Relaxed structures: LaGdO3

One point defect at a time was put into strained LaGdO3: La-on-Gd antisite; Li interstitial. The perfect cell has 30 atoms. Its lattice was held, and the atoms relaxed.

LaGdO3 (P3m1), under +1% of biaxial strain in the (0001) plane, spin-polarized, relaxed in PBE (VASP):
{"group": "P3m1", "cell": {"a": 3.884, "c": 6.002}, "sites": [["Gd", "1b", "1/3", "2/3", 0.7398], ["La", "1a", 0, 0, 0.2344], ["O", "1a", 0, 0, 0.6603], ["O", "1b", "1/3", "2/3", 0.3631], ["O", "1c", "2/3", "1/3", 0.0024]]}

A neutral La-on-Gd antisite in LaGdO3 (P3m1), under +1% of biaxial strain in the (0001) plane, 30-atom cell, spin-polarized, relaxed in PBE (VASP):
{"group": "P31m", "cell": {"a": 6.728, "c": 12.003}, "sites": [["Gd", "1a", 0, 0, 0.37], ["Gd", "2b", "1/3", "2/3", 0.372], ["Gd", "2b", "1/3", "2/3", 0.8695], ["La", "1a", 0, 0, 0.875], ["La", "3c", 0, 0.664, 0.1202], ["La", "3c", 0, 0.6655, 0.6161], ["O", "1a", 0, 0, 0.1807], ["O", "1a", 0, 0, 0.6775], ["O", "2b", "1/3", "2/3", 0.1838], ["O", "2b", "1/3", "2/3", 0.6794], ["O", "3c", 0, 0.336, 0.4991], ["O", "3c", 0, 0.3393, 0.0027], ["O", "3c", 0, 0.6583, 0.8274], ["O", "3c", 0, 0.6674, 0.3304]]}

A neutral Li interstitial in LaGdO3 (P3m1), under +1% of biaxial strain in the (0001) plane, 30-atom cell, spin-polarized, relaxed in PBE (VASP):
{"group": "P31m", "cell": {"a": 6.728, "c": 12.003}, "sites": [["Gd", "3c", 0, 0.6104, 0.8655], ["Gd", "3c", 0, 0.6554, 0.3672], ["La", "3c", 0, 0.3215, 0.1176], ["La", "3c", 0, 0.3229, 0.6129], ["Li", "1a", 0, 0, 0.8659], ["O", "1a", 0, 0, 0.0231], ["O", "1a", 0, 0, 0.5087], ["O", "2b", "1/3", "2/3", 0.4902], ["O", "2b", "1/3", "2/3", 0.9807], ["O", "3c", 0, 0.2821, 0.8301], ["O", "3c", 0, 0.3225, 0.325], ["O", "3c", 0, 0.6453, 0.6772], ["O", "3c", 0, 0.6558, 0.1767]]}
